Relaxed structures: HfCo3B2

In HfCo3B2, every B atom was replaced by C, Al or P. Each began in the structure of HfCo3B2, and the atoms and the lattice relaxed within its symmetry.

HfCo3B2 (P6/mmm), relaxed in PBE (VASP):
{"group": "P6/mmm", "cell": {"a": 4.808, "c": 3.061}, "sites": [["B", "2c", "1/3", "2/3", 0], ["Co", "3g", 0, 0.5, 0.5], ["Hf", "1a", 0, 0, 0]]}

HfCo3B2 (P6/mmm), relaxed in r2SCAN (GPAW):
{"group": "P6/mmm", "cell": {"a": 4.798, "c": 3.037}, "sites": [["B", "2c", "1/3", "2/3", 0], ["Co", "3g", 0, 0.5, 0.5], ["Hf", "1a", 0, 0, 0]]}

HfCo3B2 (P6/mmm), relaxed in revPBE (SIESTA):
{"group": "P6/mmm", "cell": {"a": 4.838, "c": 3.091}, "sites": [["B", "2c", "1/3", "2/3", 0], ["Co", "3g", 0, 0.5, 0.5], ["Hf", "1a", 0, 0, 0]]}

HfCo3C2 (P6/mmm), unstable to distortion according to a learned potential, relaxed in revPBE (SIESTA):
{"group": "P6/mmm", "cell": {"a": 4.855, "c": 2.947}, "sites": [["C", "2c", "1/3", "2/3", 0], ["Co", "3g", 0, 0.5, 0.5], ["Hf", "1a", 0, 0, 0]]}

HfCo3Al2 (P6/mmm), spin-polarized, unstable to distortion according to a learned potential, relaxed in PBE (VASP):
{"group": "P6/mmm", "cell": {"a": 5.055, "c": 3.706}, "sites": [["Al", "2c", "1/3", "2/3", 0], ["Co", "3g", 0, 0.5, 0.5], ["Hf", "1a", 0, 0, 0]]}

HfCo3Al2 (P6/mmm), spin-polarized, unstable to distortion according to a learned potential, relaxed in revPBE (SIESTA):
{"group": "P6/mmm", "cell": {"a": 5.066, "c": 3.76}, "sites": [["Al", "2c", "1/3", "2/3", 0], ["Co", "3g", 0, 0.5, 0.5], ["Hf", "1a", 0, 0, 0]]}

HfCo3P2 (P6/mmm), spin-polarized, relaxed in PBEsol (GPAW):
{"group": "P6/mmm", "cell": {"a": 4.923, "c": 3.433}, "sites": [["Co", "3g", 0, 0.5, 0.5], ["Hf", "1a", 0, 0, 0], ["P", "2c", "1/3", "2/3", 0]]}

HfCo3P2 (P6/mmm), spin-polarized, relaxed in r2SCAN (GPAW) (doubtful):
{"group": "P6/mmm", "cell": {"a": 5.0, "c": 3.395}, "sites": [["Co", "3g", 0, 0.5, 0.5], ["Hf", "1a", 0, 0, 0], ["P", "2c", "1/3", "2/3", 0]]}

HfCo3P2 (P6/mmm), spin-polarized, relaxed in revPBE (SIESTA):
{"group": "P6/mmm", "cell": {"a": 5.02, "c": 3.47}, "sites": [["Co", "3g", 0, 0.5, 0.5], ["Hf", "1a", 0, 0, 0], ["P", "2c", "1/3", "2/3", 0]]}

HfCo3C2 (P6/mmm), held on the lattice of HfCo3B2, spin-polarized, relaxed in PBE (VASP):
{"group": "P6/mmm", "cell": {"a": 4.808, "c": 3.061}, "sites": [["C", "2c", "1/3", "2/3", 0], ["Co", "3g", 0, 0.5, 0.5], ["Hf", "1a", 0, 0, 0]]}

HfCo3C2 (P6/mmm), held on the lattice of HfCo3B2, spin-polarized, relaxed in revPBE (SIESTA):
{"group": "P6/mmm", "cell": {"a": 4.838, "c": 3.091}, "sites": [["C", "2c", "1/3", "2/3", 0], ["Co", "3g", 0, 0.5, 0.5], ["Hf", "1a", 0, 0, 0]]}
